Relaxed structures from a DFT study of S on N's site in AlN (P63mc)

They can include metastable forms, forms that only their symmetry keeps from distorting, and reference structures, such as a clean host or a free molecule. Many lattices were held, and may come from another functional.

A supercell with the defect (36 Al, 35 N and 1 S atoms, charge +1), relaxed in r2SCAN:
72
Lattice="9.3154 0 0 4.6577 8.0673 0 0 0 9.952" pbc="T T T"
Al 4.658 4.482 0.01
Al 9.316 7.171 0
S 9.313 1.791 1.838
N 3.131 1.79 1.898
N 6.18 1.79 1.898
N 4.656 4.48 1.905
N 7.747 4.504 1.898
N 10.879 4.504 1.898
N 6.223 7.145 1.898
N 12.404 7.145 1.898
N 9.313 7.169 1.906
Al 4.658 0.897 2.488
Al 3.111 3.588 2.492
Al 6.205 3.588 2.492
Al 4.658 6.268 2.492
Al 7.762 6.274 2.488
Al 10.869 6.274 2.488
Al 1.774 0.768 2.603
Al 7.541 0.768 2.603
Al 9.315 3.841 2.603
N 1.576 0.887 4.447
N 4.66 0.897 4.383
N 7.744 0.887 4.447
N 3.108 3.588 4.387
N 6.212 3.588 4.387
N 9.318 3.612 4.447
N 4.66 6.276 4.387
N 7.767 6.278 4.383
N 10.869 6.278 4.383
Al 3.13 1.809 5.002
Al 6.186 1.809 5.002
Al 9.316 1.793 4.994
Al 4.658 4.482 4.983
Al 7.737 4.496 5.002
Al 10.894 4.496 5.002
Al 6.21 7.142 5.002
Al 12.422 7.142 5.002
Al 9.316 7.171 4.985
N 3.121 1.801 6.878
N 6.19 1.801 6.878
N 9.313 1.791 6.914
N 4.656 4.48 6.882
N 7.742 4.49 6.878
N 10.884 4.49 6.878
N 6.208 7.148 6.878
N 12.418 7.148 6.878
N 9.313 7.169 6.879
Al 1.592 0.873 7.411
Al 7.723 0.873 7.411
Al 9.315 3.631 7.411
Al 4.658 0.893 7.477
Al 3.112 3.589 7.479
Al 6.204 3.589 7.479
Al 4.658 6.267 7.479
Al 7.765 6.276 7.477
Al 10.865 6.276 7.477
N 1.589 0.879 9.298
N 7.731 0.879 9.298
N 9.318 3.627 9.298
N 4.66 0.896 9.37
N 3.106 3.587 9.377
N 6.215 3.587 9.377
N 4.66 6.279 9.377
N 7.768 6.278 9.37
N 10.868 6.278 9.37
Al 9.316 1.793 9.542
Al 3.107 1.79 9.942
Al 6.209 1.79 9.942
Al 7.765 4.485 9.942
Al 10.866 4.485 9.942
Al 6.214 7.172 9.942
Al 12.417 7.172 9.942

A supercell with the defect (96 Al, 95 N and 1 S atoms, charge +1), relaxed in r2SCAN:
192
Lattice="12.4205 0 0 6.2102 10.7565 0 0 0 14.928" pbc="T T T"
Al 4.658 4.482 0.004
Al 7.762 4.482 0.004
Al 6.21 7.171 0.004
Al 12.421 7.173 0
Al 10.87 9.859 0
Al 13.971 9.859 0
S 12.42 1.793 1.843
N 3.152 1.789 1.901
N 6.21 1.801 1.896
N 9.268 1.79 1.901
N 4.657 4.481 1.905
N 7.763 4.481 1.905
N 10.846 4.524 1.901
N 13.994 4.524 1.901
N 6.21 7.171 1.905
N 9.308 7.166 1.896
N 12.42 7.173 1.906
N 15.532 7.166 1.896
N 7.788 9.82 1.901
N 17.052 9.82 1.901
N 10.869 9.859 1.906
N 13.971 9.859 1.906
Al 4.697 0.895 2.496
Al 7.724 0.895 2.496
Al 3.111 3.589 2.501
Al 6.21 3.59 2.493
Al 9.309 3.589 2.501
Al 4.662 6.272 2.492
Al 7.759 6.272 2.492
Al 10.85 6.309 2.496
Al 13.992 6.309 2.496
Al 9.336 8.93 2.496
Al 15.505 8.93 2.496
Al 6.21 8.956 2.501
Al 12.421 8.964 2.496
Al 1.79 0.759 2.598
Al 10.63 0.759 2.598
Al 12.42 3.86 2.598
N 1.578 0.882 4.438
N 4.661 0.897 4.395
N 7.761 0.897 4.395
N 10.844 0.883 4.438
N 3.103 3.584 4.4
N 6.211 3.585 4.391
N 9.319 3.584 4.4
N 12.421 3.615 4.438
N 4.657 6.276 4.391
N 7.764 6.276 4.391
N 10.867 6.277 4.395
N 13.975 6.277 4.395
N 6.211 8.968 4.4
N 9.317 8.962 4.395
N 12.421 8.964 4.392
N 15.525 8.962 4.395
Al 3.126 1.802 5.019
Al 6.21 1.796 4.991
Al 9.295 1.802 5.019
Al 12.421 1.793 4.988
Al 4.662 4.484 4.984
Al 7.759 4.484 4.984
Al 10.85 4.495 5.019
Al 13.991 4.495 5.019
Al 6.21 7.166 4.984
Al 9.312 7.169 4.991
Al 12.421 7.174 4.989
Al 15.529 7.169 4.99
Al 7.766 9.838 5.019
Al 17.076 9.838 5.019
Al 10.871 9.859 4.988
Al 13.97 9.859 4.988
N 3.108 1.794 6.903
N 6.21 1.793 6.883
N 9.311 1.794 6.903
N 12.42 1.792 6.883
N 4.659 4.482 6.88
N 7.761 4.483 6.88
N 10.864 4.484 6.903
N 13.976 4.484 6.903
N 6.21 7.168 6.88
N 9.314 7.17 6.883
N 12.42 7.171 6.882
N 15.526 7.17 6.883
N 7.763 9.855 6.903
N 10.868 9.859 6.882
N 13.972 9.859 6.882
N 17.078 9.855 6.903
Al 1.552 0.897 7.483
Al 4.664 0.893 7.479
Al 7.757 0.893 7.479
Al 10.868 0.897 7.483
Al 3.114 3.59 7.482
Al 6.21 3.587 7.474
Al 9.307 3.59 7.482
Al 12.421 3.585 7.483
Al 4.659 6.274 7.474
Al 7.762 6.274 7.474
Al 10.868 6.282 7.479
Al 13.973 6.282 7.479
Al 6.21 8.954 7.482
Al 9.322 8.96 7.479
Al 12.421 8.964 7.474
Al 15.52 8.96 7.479
N 1.551 0.898 9.385
N 4.663 0.894 9.37
N 7.759 0.894 9.37
N 10.871 0.898 9.385
N 3.112 3.589 9.371
N 6.211 3.586 9.371
N 9.31 3.59 9.371
N 12.421 3.583 9.385
N 4.659 6.275 9.371
N 7.763 6.275 9.371
N 10.869 6.281 9.37
N 13.973 6.281 9.37
N 6.211 8.957 9.371
N 9.321 8.962 9.37
N 12.421 8.964 9.369
N 15.521 8.962 9.37
Al 3.116 1.797 9.947
Al 9.304 1.797 9.947
Al 10.859 4.489 9.947
Al 13.982 4.489 9.947
Al 7.765 9.848 9.947
Al 17.076 9.848 9.947
Al 6.21 1.794 9.96
Al 12.421 1.793 9.973
Al 4.661 4.484 9.963
Al 7.759 4.484 9.963
Al 6.21 7.167 9.963
Al 9.314 7.17 9.96
Al 12.421 7.174 9.96
Al 15.527 7.17 9.96
Al 10.871 9.859 9.96
Al 13.971 9.859 9.96
N 3.122 1.799 11.839
N 9.298 1.799 11.839
N 10.853 4.493 11.839
N 13.987 4.493 11.839
N 7.765 9.842 11.839
N 17.075 9.842 11.839
N 6.21 1.795 11.857
N 12.42 1.792 11.904
N 4.66 4.483 11.86
N 7.76 4.483 11.86
N 6.21 7.168 11.86
N 9.313 7.169 11.857
N 12.42 7.172 11.857
N 15.528 7.169 11.857
N 10.869 9.859 11.857
N 13.972 9.859 11.857
Al 1.596 0.871 12.385
Al 4.665 0.895 12.44
Al 7.756 0.895 12.44
Al 10.824 0.871 12.385
Al 3.109 3.588 12.439
Al 6.21 3.587 12.446
Al 9.311 3.588 12.439
Al 12.421 3.636 12.385
Al 4.659 6.274 12.446
Al 7.762 6.274 12.446
Al 10.865 6.282 12.44
Al 13.976 6.282 12.44
Al 6.21 8.959 12.439
Al 9.32 8.958 12.44
Al 12.421 8.964 12.445
Al 15.521 8.958 12.44
N 1.591 0.875 14.277
N 4.662 0.895 14.34
N 7.759 0.895 14.34
N 10.831 0.875 14.277
N 3.101 3.583 14.345
N 6.211 3.587 14.346
N 9.32 3.583 14.345
N 12.421 3.629 14.277
N 4.659 6.275 14.346
N 7.763 6.275 14.346
N 10.868 6.28 14.34
N 13.974 6.28 14.34
N 6.211 8.969 14.345
N 9.32 8.962 14.34
N 12.421 8.964 14.345
N 15.522 8.962 14.34
Al 12.421 1.793 14.515
Al 3.114 1.789 14.919
Al 6.21 1.795 14.924
Al 9.307 1.789 14.919
Al 10.867 4.491 14.918
Al 13.974 4.491 14.919
Al 9.314 7.17 14.924
Al 15.527 7.17 14.924
Al 7.77 9.854 14.918
Al 17.071 9.855 14.919

A supercell with the defect (36 Al, 35 N and 1 S atoms, charge +1), relaxed in HSE06 with r2SCAN's correction to the forces for the k-mesh:
72
Lattice="9.3133 0 0 4.6567 8.0656 0 0 0 9.9491" pbc="T T T"
Al 4.657 4.481 0.01
Al 9.314 7.17 0
S 9.311 1.79 1.837
N 3.13 1.789 1.898
N 6.179 1.789 1.898
N 4.654 4.479 1.905
N 7.746 4.503 1.898
N 10.877 4.503 1.898
N 6.221 7.144 1.898
N 12.401 7.144 1.898
N 9.311 7.167 1.906
Al 4.657 0.897 2.487
Al 3.11 3.588 2.492
Al 6.204 3.588 2.492
Al 4.657 6.267 2.492
Al 7.76 6.273 2.487
Al 10.866 6.273 2.487
Al 1.775 0.768 2.604
Al 7.538 0.768 2.604
Al 9.313 3.842 2.604
N 1.576 0.886 4.447
N 4.659 0.897 4.382
N 7.743 0.886 4.447
N 3.108 3.587 4.386
N 6.211 3.587 4.386
N 9.316 3.611 4.447
N 4.659 6.275 4.386
N 7.765 6.277 4.381
N 10.867 6.277 4.381
Al 3.13 1.808 5.001
Al 6.184 1.808 5.001
Al 9.314 1.793 4.992
Al 4.657 4.481 4.982
Al 7.735 4.495 5.001
Al 10.892 4.495 5.001
Al 6.208 7.14 5.001
Al 12.419 7.14 5.001
Al 9.314 7.17 4.983
N 3.121 1.801 6.876
N 6.188 1.801 6.876
N 9.311 1.79 6.912
N 4.654 4.479 6.88
N 7.74 4.489 6.876
N 10.882 4.49 6.876
N 6.207 7.146 6.876
N 12.415 7.146 6.876
N 9.311 7.167 6.877
Al 1.593 0.873 7.408
Al 7.721 0.873 7.408
Al 9.313 3.631 7.408
Al 4.657 0.893 7.475
Al 3.111 3.589 7.477
Al 6.202 3.589 7.477
Al 4.657 6.265 7.477
Al 7.764 6.275 7.475
Al 10.863 6.275 7.475
N 1.589 0.879 9.294
N 7.73 0.879 9.294
N 9.316 3.626 9.294
N 4.659 0.896 9.367
N 3.105 3.586 9.375
N 6.214 3.586 9.375
N 4.659 6.278 9.375
N 7.766 6.277 9.368
N 10.866 6.277 9.368
Al 9.314 1.793 9.534
Al 3.106 1.789 9.939
Al 6.208 1.789 9.939
Al 7.764 4.484 9.939
Al 10.864 4.484 9.939
Al 6.213 7.171 9.939
Al 12.415 7.171 9.939

A supercell with the defect (36 Al, 35 N and 1 S atoms, charge +1), relaxed in PBEsol with r2SCAN's correction to the forces for the k-mesh:
72
Lattice="9.3391 0 0 4.6695 8.0879 0 0 0 9.9644" pbc="T T T"
Al 4.67 4.494 0.009
S 9.336 1.795 1.836
N 3.138 1.796 1.9
N 6.196 1.796 1.9
N 4.667 4.491 1.908
N 7.765 4.514 1.9
N 10.907 4.514 1.9
N 6.237 7.162 1.9
N 9.336 7.187 1.909
N 12.436 7.162 1.9
Al 4.669 0.899 2.489
Al 3.118 3.597 2.494
Al 6.221 3.597 2.494
Al 4.669 6.284 2.494
Al 7.782 6.29 2.489
Al 10.896 6.29 2.489
Al 1.779 0.769 2.608
Al 7.559 0.77 2.609
Al 9.339 3.852 2.609
N 4.673 0.899 4.388
N 3.117 3.598 4.393
N 6.228 3.598 4.393
N 4.673 6.292 4.393
N 7.788 6.294 4.388
N 10.897 6.294 4.388
N 1.58 0.889 4.458
N 7.765 0.889 4.458
N 9.342 3.621 4.458
Al 3.14 1.814 5.008
Al 6.201 1.814 5.008
Al 9.34 1.798 5
Al 4.67 4.494 4.988
Al 7.756 4.508 5.008
Al 10.923 4.508 5.008
Al 6.225 7.159 5.008
Al 9.34 7.19 4.989
Al 12.454 7.159 5.008
N 3.13 1.807 6.888
N 6.204 1.807 6.888
N 9.336 1.795 6.927
N 4.667 4.491 6.891
N 7.76 4.502 6.888
N 10.913 4.502 6.888
N 6.223 7.164 6.888
N 9.336 7.187 6.889
N 12.45 7.164 6.888
Al 1.598 0.874 7.417
Al 7.741 0.874 7.417
Al 9.339 3.643 7.417
Al 4.669 0.895 7.487
Al 3.12 3.599 7.489
Al 6.219 3.599 7.489
Al 4.669 6.282 7.489
Al 7.785 6.292 7.487
Al 10.893 6.292 7.487
N 1.595 0.88 9.309
N 7.75 0.881 9.309
N 9.342 3.639 9.308
N 4.673 0.899 9.384
N 3.114 3.596 9.391
N 6.231 3.596 9.391
N 4.672 6.295 9.391
N 7.788 6.294 9.384
N 10.897 6.294 9.384
Al 9.34 1.798 9.541
Al 3.114 1.794 9.954
Al 6.226 1.794 9.954
Al 7.786 4.496 9.954
Al 10.893 4.496 9.954
Al 6.23 7.191 9.954
Al 9.34 7.19 9.963
Al 12.449 7.191 9.954
